Relaxed structures: Zr2SSe2Te

A uniaxial stress strained Zr2SSe2Te along [010]. Positive strain is tensile. Indices refer to the conventional cell of the ordered crystal (Cm). The atoms and the rest of the lattice relaxed, so that the only stress is the imposed one.

Zr2SSe2Te (Cm), relaxed in r2SCAN+D3(BJ)-ATM (our DFT code):
{"group": "Cm", "cell": {"a": 14.458, "b": 3.806, "c": 6.592, "beta": 117.03}, "sites": [["S", "2a", 0.105, 0.5, 0.2698], ["Se", "2a", 0.3764, 0.5, 0.2141], ["Se", "2a", 0.3791, 0, 0.7094], ["Te", "2a", 0.1429, 0, 0.8103], ["Zr", "2a", 0.4974, 0, 0.4907], ["Zr", "2a", 0.4992, 0.5, 0.0057]]}

Zr2SSe2Te (Cm), relaxed in HSE06+D3(BJ) (our DFT code):
{"group": "Cm", "cell": {"a": 13.838, "b": 3.734, "c": 6.463, "beta": 117.74}, "sites": [["S", "2a", 0.3872, 0, 0.7224], ["Se", "2a", 0.1285, 0.5, 0.2978], ["Se", "2a", 0.131, 0, 0.7932], ["Te", "2a", 0.3504, 0.5, 0.1835], ["Zr", "2a", 0.0005, 0, 0.9942], ["Zr", "2a", 0.0024, 0.5, 0.5089]]}

Zr2SSe2Te (Cm), relaxed in rev-vdW-DF2 (CP2K):
{"group": "Cm", "cell": {"a": 14.418, "b": 3.784, "c": 6.566, "beta": 116.87}, "sites": [["S", "2a", 0.1082, 0.5, 0.2724], ["Se", "2a", 0.3731, 0.5, 0.2115], ["Se", "2a", 0.3757, 0, 0.7064], ["Te", "2a", 0.1461, 0, 0.8129], ["Zr", "2a", 0.4976, 0, 0.4907], ["Zr", "2a", 0.4993, 0.5, 0.0062]]}

Zr2SSe2Te (Cm), -0.5% uniaxial strain along [010], relaxed in r2SCAN+D3(BJ) (our DFT code):
{"group": "Cm", "cell": {"a": 14.375, "b": 3.782, "c": 6.589, "beta": 117.08}, "sites": [["S", "2a", 0.1063, 0.5, 0.2712], ["Se", "2a", 0.3752, 0.5, 0.2127], ["Se", "2a", 0.378, 0, 0.7084], ["Te", "2a", 0.1439, 0, 0.8112], ["Zr", "2a", 0.4974, 0, 0.4908], ["Zr", "2a", 0.4992, 0.5, 0.0058]]}

Zr2SSe2Te (Cm), -0.5% uniaxial strain along [010], relaxed in rVV10 (our DFT code):
{"group": "Cm", "cell": {"a": 14.401, "b": 3.809, "c": 6.647, "beta": 117.13}, "sites": [["S", "2a", 0.392, 0, 0.7275], ["Se", "2a", 0.1241, 0.5, 0.2932], ["Se", "2a", 0.1275, 0, 0.7892], ["Te", "2a", 0.3534, 0.5, 0.1871], ["Zr", "2a", 0.0001, 0, 0.9932], ["Zr", "2a", 0.0029, 0.5, 0.5098]]}

Zr2SSe2Te (Cm), -0.5% uniaxial strain along [010], relaxed in r2SCAN+D3(BJ)-ATM (our DFT code):
{"group": "Cm", "cell": {"a": 14.46, "b": 3.787, "c": 6.598, "beta": 116.96}, "sites": [["S", "2a", 0.3947, 0, 0.7298], ["Se", "2a", 0.121, 0.5, 0.2907], ["Se", "2a", 0.1239, 0, 0.7864], ["Te", "2a", 0.3569, 0.5, 0.1896], ["Zr", "2a", 0.0008, 0, 0.9943], ["Zr", "2a", 0.0026, 0.5, 0.5092]]}

Zr2SSe2Te (Cm), -0.5% uniaxial strain along [010], relaxed in HSE06+D3(BJ) (our DFT code):
{"group": "Cm", "cell": {"a": 13.835, "b": 3.716, "c": 6.468, "beta": 117.67}, "sites": [["S", "2a", 0.387, 0, 0.722], ["Se", "2a", 0.1286, 0.5, 0.2979], ["Se", "2a", 0.1312, 0, 0.7936], ["Te", "2a", 0.3502, 0.5, 0.1833], ["Zr", "2a", 0.0005, 0, 0.9943], ["Zr", "2a", 0.0024, 0.5, 0.509]]}

Zr2SSe2Te (Cm), -0.5% uniaxial strain along [010], relaxed in rev-vdW-DF2 (CP2K):
{"group": "Cm", "cell": {"a": 14.422, "b": 3.765, "c": 6.572, "beta": 116.77}, "sites": [["S", "2a", 0.1083, 0.5, 0.2727], ["Se", "2a", 0.3729, 0.5, 0.2111], ["Se", "2a", 0.3756, 0, 0.7063], ["Te", "2a", 0.1463, 0, 0.8128], ["Zr", "2a", 0.4975, 0, 0.4908], ["Zr", "2a", 0.4994, 0.5, 0.0064]]}

Zr2SSe2Te (Cm), -1% uniaxial strain along [010], relaxed in r2SCAN+D3(BJ) (our DFT code):
{"group": "Cm", "cell": {"a": 14.377, "b": 3.763, "c": 6.595, "beta": 117.01}, "sites": [["S", "2a", 0.1065, 0.5, 0.2716], ["Se", "2a", 0.3749, 0.5, 0.2123], ["Se", "2a", 0.3779, 0, 0.7083], ["Te", "2a", 0.1441, 0, 0.8112], ["Zr", "2a", 0.4973, 0, 0.4908], ["Zr", "2a", 0.4993, 0.5, 0.0059]]}

Zr2SSe2Te (Cm), -1% uniaxial strain along [010], relaxed in rVV10 (our DFT code):
{"group": "Cm", "cell": {"a": 14.408, "b": 3.79, "c": 6.653, "beta": 117.04}, "sites": [["S", "2a", 0.1082, 0.5, 0.2728], ["Se", "2a", 0.3723, 0.5, 0.2104], ["Se", "2a", 0.3758, 0, 0.7067], ["Te", "2a", 0.1467, 0, 0.813], ["Zr", "2a", 0.4971, 0, 0.4902], ["Zr", "2a", 0.4999, 0.5, 0.0069]]}

Zr2SSe2Te (Cm), -1% uniaxial strain along [010], relaxed in r2SCAN+D3(BJ)-ATM (our DFT code):
{"group": "Cm", "cell": {"a": 14.46, "b": 3.768, "c": 6.604, "beta": 116.88}, "sites": [["S", "2a", 0.1055, 0.5, 0.2705], ["Se", "2a", 0.3759, 0.5, 0.2131], ["Se", "2a", 0.3788, 0, 0.7091], ["Te", "2a", 0.1432, 0, 0.8103], ["Zr", "2a", 0.4973, 0, 0.491], ["Zr", "2a", 0.4992, 0.5, 0.006]]}

Zr2SSe2Te (Cm), -1% uniaxial strain along [010], relaxed in HSE06+D3(BJ) (our DFT code):
{"group": "Cm", "cell": {"a": 13.836, "b": 3.697, "c": 6.473, "beta": 117.59}, "sites": [["S", "2a", 0.1133, 0.5, 0.2784], ["Se", "2a", 0.3685, 0.5, 0.206], ["Se", "2a", 0.3713, 0, 0.702], ["Te", "2a", 0.1499, 0, 0.8168], ["Zr", "2a", 0.4975, 0, 0.491], ["Zr", "2a", 0.4995, 0.5, 0.0058]]}

Zr2SSe2Te (Cm), -1% uniaxial strain along [010], relaxed in rev-vdW-DF2 (CP2K):
{"group": "Cm", "cell": {"a": 14.425, "b": 3.746, "c": 6.579, "beta": 116.67}, "sites": [["S", "2a", 0.1085, 0.5, 0.2729], ["Se", "2a", 0.3727, 0.5, 0.2108], ["Se", "2a", 0.3756, 0, 0.7063], ["Te", "2a", 0.1464, 0, 0.8128], ["Zr", "2a", 0.4975, 0, 0.4908], ["Zr", "2a", 0.4993, 0.5, 0.0064]]}

Zr2SSe2Te (Cm), -1.5% uniaxial strain along [010], relaxed in r2SCAN+D3(BJ) (our DFT code):
{"group": "Cm", "cell": {"a": 14.378, "b": 3.744, "c": 6.601, "beta": 116.93}, "sites": [["S", "2a", 0.3933, 0, 0.728], ["Se", "2a", 0.1222, 0.5, 0.2918], ["Se", "2a", 0.1253, 0, 0.788], ["Te", "2a", 0.3557, 0.5, 0.1886], ["Zr", "2a", 0.0007, 0, 0.9942], ["Zr", "2a", 0.0027, 0.5, 0.5093]]}

Zr2SSe2Te (Cm), -1.5% uniaxial strain along [010], relaxed in rVV10 (our DFT code):
{"group": "Cm", "cell": {"a": 14.414, "b": 3.77, "c": 6.659, "beta": 116.94}, "sites": [["S", "2a", 0.1084, 0.5, 0.2731], ["Se", "2a", 0.3721, 0.5, 0.2101], ["Se", "2a", 0.3757, 0, 0.7067], ["Te", "2a", 0.1469, 0, 0.813], ["Zr", "2a", 0.497, 0, 0.4902], ["Zr", "2a", 0.4999, 0.5, 0.0069]]}

Zr2SSe2Te (Cm), -1.5% uniaxial strain along [010], relaxed in r2SCAN+D3(BJ)-ATM (our DFT code):
{"group": "Cm", "cell": {"a": 14.466, "b": 3.749, "c": 6.61, "beta": 116.8}, "sites": [["S", "2a", 0.1058, 0.5, 0.271], ["Se", "2a", 0.3756, 0.5, 0.2128], ["Se", "2a", 0.3787, 0, 0.7091], ["Te", "2a", 0.1433, 0, 0.8105], ["Zr", "2a", 0.4973, 0, 0.4908], ["Zr", "2a", 0.4992, 0.5, 0.0058]]}

Zr2SSe2Te (Cm), -1.5% uniaxial strain along [010], relaxed in HSE06+D3(BJ) (our DFT code):
{"group": "Cm", "cell": {"a": 13.837, "b": 3.678, "c": 6.478, "beta": 117.53}, "sites": [["S", "2a", 0.1135, 0.5, 0.2788], ["Se", "2a", 0.3682, 0.5, 0.2055], ["Se", "2a", 0.3711, 0, 0.7018], ["Te", "2a", 0.1501, 0, 0.817], ["Zr", "2a", 0.4975, 0, 0.491], ["Zr", "2a", 0.4995, 0.5, 0.0058]]}

Zr2SSe2Te (Cm), -1.5% uniaxial strain along [010], relaxed in rev-vdW-DF2 (CP2K):
{"group": "Cm", "cell": {"a": 14.434, "b": 3.727, "c": 6.585, "beta": 116.55}, "sites": [["S", "2a", 0.3913, 0, 0.7267], ["Se", "2a", 0.1245, 0.5, 0.2935], ["Se", "2a", 0.1275, 0, 0.7892], ["Te", "2a", 0.3535, 0.5, 0.1871], ["Zr", "2a", 0.0007, 0, 0.9939], ["Zr", "2a", 0.0025, 0.5, 0.5096]]}

Zr2SSe2Te (Cm), -1.5% uniaxial strain along [010], other dimensions held, relaxed in r2SCAN+D3(BJ) (our DFT code):
{"group": "Cm", "cell": {"a": 14.37, "b": 3.744, "c": 6.583, "beta": 117.15}, "sites": [["S", "2a", 0.3928, 0, 0.7269], ["Se", "2a", 0.1228, 0.5, 0.2933], ["Se", "2a", 0.1257, 0, 0.7893], ["Te", "2a", 0.3553, 0.5, 0.1872], ["Zr", "2a", 0.0007, 0, 0.9941], ["Zr", "2a", 0.0027, 0.5, 0.5091]]}

Zr2SSe2Te (Cm), -1.5% uniaxial strain along [010], other dimensions held, relaxed in rVV10 (our DFT code):
{"group": "Cm", "cell": {"a": 14.396, "b": 3.77, "c": 6.641, "beta": 117.22}, "sites": [["S", "2a", 0.109, 0.5, 0.2746], ["Se", "2a", 0.3716, 0.5, 0.2086], ["Se", "2a", 0.375, 0, 0.705], ["Te", "2a", 0.1474, 0, 0.8147], ["Zr", "2a", 0.4971, 0, 0.4902], ["Zr", "2a", 0.4999, 0.5, 0.0068]]}

Zr2SSe2Te (Cm), -1.5% uniaxial strain along [010], other dimensions held, relaxed in r2SCAN+D3(BJ)-ATM (our DFT code):
{"group": "Cm", "cell": {"a": 14.458, "b": 3.749, "c": 6.592, "beta": 117.03}, "sites": [["S", "2a", 0.1062, 0.5, 0.2721], ["Se", "2a", 0.3753, 0.5, 0.2116], ["Se", "2a", 0.3782, 0, 0.7076], ["Te", "2a", 0.1438, 0, 0.8121], ["Zr", "2a", 0.4973, 0, 0.4909], ["Zr", "2a", 0.4992, 0.5, 0.0059]]}

Zr2SSe2Te (Cm), -1.5% uniaxial strain along [010], other dimensions held, relaxed in HSE06+D3(BJ) (our DFT code):
{"group": "Cm", "cell": {"a": 13.835, "b": 3.678, "c": 6.463, "beta": 117.74}, "sites": [["S", "2a", 0.1138, 0.5, 0.2797], ["Se", "2a", 0.3681, 0.5, 0.2046], ["Se", "2a", 0.3707, 0, 0.7003], ["Te", "2a", 0.1505, 0, 0.8184], ["Zr", "2a", 0.4976, 0, 0.4911], ["Zr", "2a", 0.4994, 0.5, 0.0059]]}

Zr2SSe2Te (Cm), -1.5% uniaxial strain along [010], other dimensions held, relaxed in rev-vdW-DF2 (CP2K):
{"group": "Cm", "cell": {"a": 14.42, "b": 3.727, "c": 6.566, "beta": 116.88}, "sites": [["S", "2a", 0.3907, 0, 0.7251], ["Se", "2a", 0.1252, 0.5, 0.2957], ["Se", "2a", 0.128, 0, 0.7911], ["Te", "2a", 0.3529, 0.5, 0.1852], ["Zr", "2a", 0.0007, 0, 0.9936], ["Zr", "2a", 0.0025, 0.5, 0.5092]]}
